Crystal record: LiSc2Ga2 (P4/mbm)

The starting structure is that of MgSc2Ga2 (P4/mbm), with Mg replaced by Li.

We optimised the atoms and lattice with plane-wave PBE in Quantum ESPRESSO, keeping the symmetry. For comparison we relaxed it with the machine-learned potential PET-MAD-S 1.6.

Computing times, on virtual CPUs of a shared server
Method | k-points | One run
PBE (Quantum ESPRESSO) | 5×5×7 | 2.5 min on 8 CPUs
MS2 (GPAW) | 5×5×7 | not given
PET-MAD-S 1.6 | n/a | under 1 s on 1 CPU
One run is the wall time to compute the 10-atom cell from scratch, at fixed geometry with those k-points, plus any analysis of its bands, orbitals and charges, which differs between methods.

The density of states is a broadened average over interpolated bands, and can be 20% or more from the value at the Fermi level itself.

The crystal is tetragonal (P4/mbm). Its primitive cell in JSON:
{"lattice_angstrom": [[6.8722, 0.0, 0.0], [0.0, 6.8722, 0.0], [0.0, 0.0, 4.1229]], "species": ["Li", "Li", "Sc", "Sc", "Sc", "Sc", "Ga", "Ga", "Ga", "Ga"], "fractional": [[0.5, 0.5, 0.0], [0.0, 0.0, 0.0], [0.3352, 0.1648, 0.5], [0.8352, 0.3352, 0.5], [0.6648, 0.8352, 0.5], [0.1648, 0.6648, 0.5], [0.863, 0.637, 0.0], [0.637, 0.137, 0.0], [0.363, 0.863, 0.0], [0.137, 0.363, 0.0]]}

At 0 K, PBE in the program VASP finds no imaginary vibration at the zone centre, though PET-MAD-S 1.6 finds it unstable against strain.

Method | Formation energy (eV/atom) | Volume per atom (Å³) | Density of states at E_F (states/eV per atom) | Highest phonon at Γ (cm⁻¹)
PBE | −0.455 | 19.47 | 0.74 | n/a
PET-MAD-S 1.6 | −0.518 | 19.42 | n/a | 390

It has no band gap in PBE, and the states at the Fermi level are mainly Sc d.